Relaxed structures: UCdO4

A uniaxial stress strained UCdO4 along [001]. Positive strain is tensile. The atoms and the rest of the lattice relaxed, so that the only stress is the imposed one.

UCdO4 (Cmmm), relaxed in r2SCAN (our DFT code):
{"group": "Cmmm", "cell": {"a": 6.871, "b": 7.059, "c": 3.526}, "sites": [["Cd", "2c", 0, 0.5, 0.5], ["O", "4g", 0.217, 0.5, 0], ["O", "4j", 0, 0.18, 0.5], ["U", "2a", 0, 0, 0]]}

UCdO4 (Cmmm), relaxed in BEEF-vdW (VASP):
{"group": "Cmmm", "cell": {"a": 7.017, "b": 7.228, "c": 3.549}, "sites": [["Cd", "2c", 0, 0.5, 0.5], ["O", "4g", 0.2195, 0.5, 0], ["O", "4j", 0, 0.1774, 0.5], ["U", "2a", 0, 0, 0]]}

UCdO4 (Cmmm), relaxed in SCAN (VASP):
{"group": "Cmmm", "cell": {"a": 6.877, "b": 7.047, "c": 3.508}, "sites": [["Cd", "2c", 0, 0.5, 0.5], ["O", "4g", 0.2166, 0.5, 0], ["O", "4j", 0, 0.1785, 0.5], ["U", "2a", 0, 0, 0]]}

UCdO4 (Cmmm), +0.8% uniaxial strain along [001], relaxed in r2SCAN (our DFT code):
{"group": "Cmmm", "cell": {"a": 6.856, "b": 7.027, "c": 3.555}, "sites": [["Cd", "2c", 0, 0.5, 0.5], ["O", "4g", 0.2171, 0.5, 0], ["O", "4j", 0, 0.1802, 0.5], ["U", "2a", 0, 0, 0]]}

UCdO4 (Cmmm), +0.8% uniaxial strain along [001], relaxed in PBEsol (our DFT code):
{"group": "Cmmm", "cell": {"a": 6.849, "b": 7.016, "c": 3.528}, "sites": [["Cd", "2c", 0, 0.5, 0.5], ["O", "4g", 0.2153, 0.5, 0], ["O", "4j", 0, 0.1787, 0.5], ["U", "2a", 0, 0, 0]]}

UCdO4 (Cmmm), +0.8% uniaxial strain along [001], relaxed in BEEF-vdW (VASP):
{"group": "Cmmm", "cell": {"a": 7.004, "b": 7.193, "c": 3.578}, "sites": [["Cd", "2c", 0, 0.5, 0.5], ["O", "4g", 0.2196, 0.5, 0], ["O", "4j", 0, 0.1777, 0.5], ["U", "2a", 0, 0, 0]]}

UCdO4 (Cmmm), +0.8% uniaxial strain along [001], relaxed in SCAN (VASP):
{"group": "Cmmm", "cell": {"a": 6.861, "b": 7.018, "c": 3.536}, "sites": [["Cd", "2c", 0, 0.5, 0.5], ["O", "4g", 0.2165, 0.5, 0], ["O", "4j", 0, 0.1786, 0.5], ["U", "2a", 0, 0, 0]]}

UCdO4 (Cmmm), +1.6% uniaxial strain along [001], relaxed in r2SCAN (our DFT code):
{"group": "Cmmm", "cell": {"a": 6.841, "b": 6.995, "c": 3.583}, "sites": [["Cd", "2c", 0, 0.5, 0.5], ["O", "4g", 0.2172, 0.5, 0], ["O", "4j", 0, 0.1804, 0.5], ["U", "2a", 0, 0, 0]]}

UCdO4 (Cmmm), +1.6% uniaxial strain along [001], relaxed in PBEsol (our DFT code):
{"group": "Cmmm", "cell": {"a": 6.834, "b": 6.981, "c": 3.556}, "sites": [["Cd", "2c", 0, 0.5, 0.5], ["O", "4g", 0.2154, 0.5, 0], ["O", "4j", 0, 0.179, 0.5], ["U", "2a", 0, 0, 0]]}

UCdO4 (Cmmm), +1.6% uniaxial strain along [001], relaxed in BEEF-vdW (VASP):
{"group": "Cmmm", "cell": {"a": 6.992, "b": 7.158, "c": 3.606}, "sites": [["Cd", "2c", 0, 0.5, 0.5], ["O", "4g", 0.2198, 0.5, 0], ["O", "4j", 0, 0.1781, 0.5], ["U", "2a", 0, 0, 0]]}

UCdO4 (Cmmm), +1.6% uniaxial strain along [001], relaxed in SCAN (VASP):
{"group": "Cmmm", "cell": {"a": 6.845, "b": 6.989, "c": 3.564}, "sites": [["Cd", "2c", 0, 0.5, 0.5], ["O", "4g", 0.2164, 0.5, 0], ["O", "4j", 0, 0.1787, 0.5], ["U", "2a", 0, 0, 0]]}

UCdO4 (Cmmm), +2.4% uniaxial strain along [001], relaxed in r2SCAN (our DFT code):
{"group": "Cmmm", "cell": {"a": 6.826, "b": 6.965, "c": 3.611}, "sites": [["Cd", "2c", 0, 0.5, 0.5], ["O", "4g", 0.2173, 0.5, 0], ["O", "4j", 0, 0.1807, 0.5], ["U", "2a", 0, 0, 0]]}

UCdO4 (Cmmm), +2.4% uniaxial strain along [001], relaxed in PBEsol (our DFT code):
{"group": "Cmmm", "cell": {"a": 6.821, "b": 6.947, "c": 3.584}, "sites": [["Cd", "2c", 0, 0.5, 0.5], ["O", "4g", 0.2156, 0.5, 0], ["O", "4j", 0, 0.1793, 0.5], ["U", "2a", 0, 0, 0]]}

UCdO4 (Cmmm), +2.4% uniaxial strain along [001], relaxed in BEEF-vdW (VASP):
{"group": "Cmmm", "cell": {"a": 6.98, "b": 7.124, "c": 3.634}, "sites": [["Cd", "2c", 0, 0.5, 0.5], ["O", "4g", 0.2201, 0.5, 0], ["O", "4j", 0, 0.1785, 0.5], ["U", "2a", 0, 0, 0]]}

UCdO4 (Cmmm), +2.4% uniaxial strain along [001], relaxed in SCAN (VASP):
{"group": "Cmmm", "cell": {"a": 6.833, "b": 6.962, "c": 3.592}, "sites": [["Cd", "2c", 0, 0.5, 0.5], ["O", "4g", 0.2165, 0.5, 0], ["O", "4j", 0, 0.1789, 0.5], ["U", "2a", 0, 0, 0]]}

UCdO4 (Cmmm), +2.4% uniaxial strain along [001], other dimensions held, relaxed in r2SCAN (our DFT code):
{"group": "Cmmm", "cell": {"a": 6.871, "b": 7.059, "c": 3.611}, "sites": [["Cd", "2c", 0, 0.5, 0.5], ["O", "4g", 0.2182, 0.5, 0], ["O", "4j", 0, 0.1795, 0.5], ["U", "2a", 0, 0, 0]]}

UCdO4 (Cmmm), +2.4% uniaxial strain along [001], other dimensions held, relaxed in PBEsol (our DFT code):
{"group": "Cmmm", "cell": {"a": 6.864, "b": 7.052, "c": 3.584}, "sites": [["Cd", "2c", 0, 0.5, 0.5], ["O", "4g", 0.2163, 0.5, 0], ["O", "4j", 0, 0.1778, 0.5], ["U", "2a", 0, 0, 0]]}

UCdO4 (Cmmm), +2.4% uniaxial strain along [001], other dimensions held, relaxed in BEEF-vdW (VASP):
{"group": "Cmmm", "cell": {"a": 7.019, "b": 7.227, "c": 3.634}, "sites": [["Cd", "2c", 0, 0.5, 0.5], ["O", "4g", 0.2206, 0.5, 0], ["O", "4j", 0, 0.1769, 0.5], ["U", "2a", 0, 0, 0]]}

UCdO4 (Cmmm), +2.4% uniaxial strain along [001], other dimensions held, relaxed in SCAN (VASP):
{"group": "Cmmm", "cell": {"a": 6.878, "b": 7.048, "c": 3.592}, "sites": [["Cd", "2c", 0, 0.5, 0.5], ["O", "4g", 0.2175, 0.5, 0], ["O", "4j", 0, 0.1778, 0.5], ["U", "2a", 0, 0, 0]]}
